Relaxed structures: Sb2Te3

Hydrostatic pressure was applied to Sb2Te3. The atoms and the lattice relaxed at each pressure.

Sb2Te3 (R-3m), at 2 GPa, relaxed in PBE+D3(BJ) (VASP):
{"group": "R-3m", "cell": {"a": 4.22, "c": 29.328}, "sites": [["Sb", "6c", 0, 0, 0.3996], ["Te", "3a", 0, 0, 0], ["Te", "6c", 0, 0, 0.2083]]}

Sb2Te3 (R-3m), at 4 GPa, relaxed in PBE+D3(BJ) (VASP):
{"group": "R-3m", "cell": {"a": 4.171, "c": 29.032}, "sites": [["Sb", "6c", 0, 0, 0.3998], ["Te", "3a", 0, 0, 0], ["Te", "6c", 0, 0, 0.2073]]}

Sb2Te3 (R-3m), at 6 GPa, relaxed in PBE+D3(BJ) (VASP):
{"group": "R-3m", "cell": {"a": 4.127, "c": 28.812}, "sites": [["Sb", "6c", 0, 0, 0.4], ["Te", "3a", 0, 0, 0], ["Te", "6c", 0, 0, 0.2066]]}

Sb2Te3 (R-3m), at 8 GPa, relaxed in PBE+D3(BJ) (VASP):
{"group": "R-3m", "cell": {"a": 4.045, "c": 29.073}, "sites": [["Sb", "6c", 0, 0, 0.4001], ["Te", "3a", 0, 0, 0], ["Te", "6c", 0, 0, 0.2057]]}
